ScSiGeTaO8 (I-4m2)

This crystal was modelled from ScSi2TaO8 (I-4m2; itself made from HfSiO4 by substitution) by replacing 50% of the Si by Ge in an ordered pattern.

VASP relaxed the cell in PBEsol, with PBE PAW potentials (O, Si, Sc_sv, Ge_d, Ta_pv), a 520 eV cutoff, Gaussian smearing of 0.02 eV. That geometry also served for G0W0@PBE (VASP). A copy was also relaxed with the machine-learned potential SevenNet-0+D3(BJ).

Computing times, on virtual CPUs of a shared Intel Xeon server
Method | k-points | One run
PBEsol (VASP) | 6×6×6 | 2 min on 1 CPU
mBJ (VASP) | 6×6×6 | 6.7 min on 1 CPU
HSEsol (VASP) | 3×3×3 | 2.8 min on 8 CPUs
G0W0@PBE (VASP) | 3×3×3 | 19 min on 16 CPUs
SevenNet-0+D3(BJ) | n/a | under 1 s on 1 CPU
One run is the wall time to compute the 12-atom cell from scratch, at fixed geometry with those k-points, plus any analysis of its bands, orbitals and charges, which differs between methods.

The G0W0@PBE gap is rough, as its k-mesh is coarse.

Property | Method and value
Band gap (eV) | PBEsol gives 3.81, G0W0@PBE gives 5.68
Formation energy (eV/atom) | PBEsol gives −2.755, SevenNet-0+D3(BJ) gives −2.723
Volume per atom (Å³) | PBEsol gives 10.81, SevenNet-0+D3(BJ) gives 10.95
Mean static permittivity | PBEsol gives 15.4
Bulk modulus (GPa) | PBEsol gives 220, SevenNet-0+D3(BJ) gives 215
Harmonic-mean electron mass (m_e) | PBEsol gives 1.815

In PBEsol the gap is indirect; the valence edge is mainly O p; the conduction edge is mainly Ta d.

At 0 K, PBEsol finds no imaginary vibration at the zone centre. Its PBEsol energy of mixing from ScSi2TaO8 and ScGe2TaO8 in the I-4m2 structure is +8 meV/atom.

The crystal is tetragonal, I-4m2 (No. 119), with a = 6.551 Å, c = 6.043 Å. Its sites are O 8i (0, 0.180, 0.312), 8i (0.303, 0, 0.058); Ge 2d (1/2, 0, 1/4); Si 2b (0, 0, 1/2); Sc 2c (0, 1/2, 1/4); Ta 2a (0, 0, 0). Sc has 8 O at 2.13 to 2.27 Å; Ta has 8 O at 2.01 to 2.22 Å; Si has 4 O at 1.64 Å.